Relaxed structures: TaNbN2

Shear strain was applied to TaNbN2 between [11-20] and [1-100]. The strain is the decrease of the right angle between them, in hundredths of a radian. Only the atoms relaxed in the strained cells.

TaNbN2 (P-6), +0.75% shear strain between [11-20] and [1-100], relaxed in PBEsol:
{"group": "Pm", "cell": {"a": 5.172, "b": 5.781, "c": 5.189, "beta": 119.68}, "sites": [["N", "1a", 0.3955, 0, 0.0032], ["N", "1a", 0.6081, 0, 0.605], ["N", "1a", 0.9974, 0, 0.3923], ["N", "1b", 0.3931, 0.5, 0.0031], ["N", "1b", 0.6104, 0.5, 0.6075], ["N", "1b", 0.9974, 0.5, 0.39], ["Nb", "1a", 0.9994, 0, 0.9997], ["Nb", "2c", 0.3331, 0.2489, 0.6668], ["Ta", "1b", 0.9993, 0.5, 0.9997], ["Ta", "2c", 0.6664, 0.2492, 0.333]]}

TaNbN2 (P-6), +1.5% shear strain between [11-20] and [1-100], relaxed in PBEsol:
{"group": "Pm", "cell": {"a": 5.156, "b": 5.781, "c": 5.189, "beta": 119.35}, "sites": [["N", "1a", 0.396, 0, 0.0034], ["N", "1a", 0.6084, 0, 0.6052], ["N", "1a", 0.9978, 0, 0.3925], ["N", "1b", 0.3935, 0.5, 0.0033], ["N", "1b", 0.6107, 0.5, 0.6076], ["N", "1b", 0.9978, 0.5, 0.3901], ["Nb", "1a", 0.9989, 0, 0.9994], ["Nb", "2c", 0.333, 0.2489, 0.6669], ["Ta", "1b", 0.9987, 0.5, 0.9993], ["Ta", "2c", 0.6662, 0.2492, 0.3327]]}

TaNbN2 (P-6), +2.25% shear strain between [11-20] and [1-100], relaxed in PBEsol:
{"group": "Pm", "cell": {"a": 5.139, "b": 5.781, "c": 5.19, "beta": 119.03}, "sites": [["N", "1a", 0.3964, 0, 0.0036], ["N", "1a", 0.6087, 0, 0.6054], ["N", "1a", 0.9982, 0, 0.3926], ["N", "1b", 0.3939, 0.5, 0.0035], ["N", "1b", 0.611, 0.5, 0.6078], ["N", "1b", 0.9981, 0.5, 0.3902], ["Nb", "1a", 0.9983, 0, 0.9991], ["Nb", "2c", 0.3327, 0.2489, 0.6671], ["Ta", "1b", 0.998, 0.5, 0.999], ["Ta", "2c", 0.666, 0.2492, 0.3323]]}
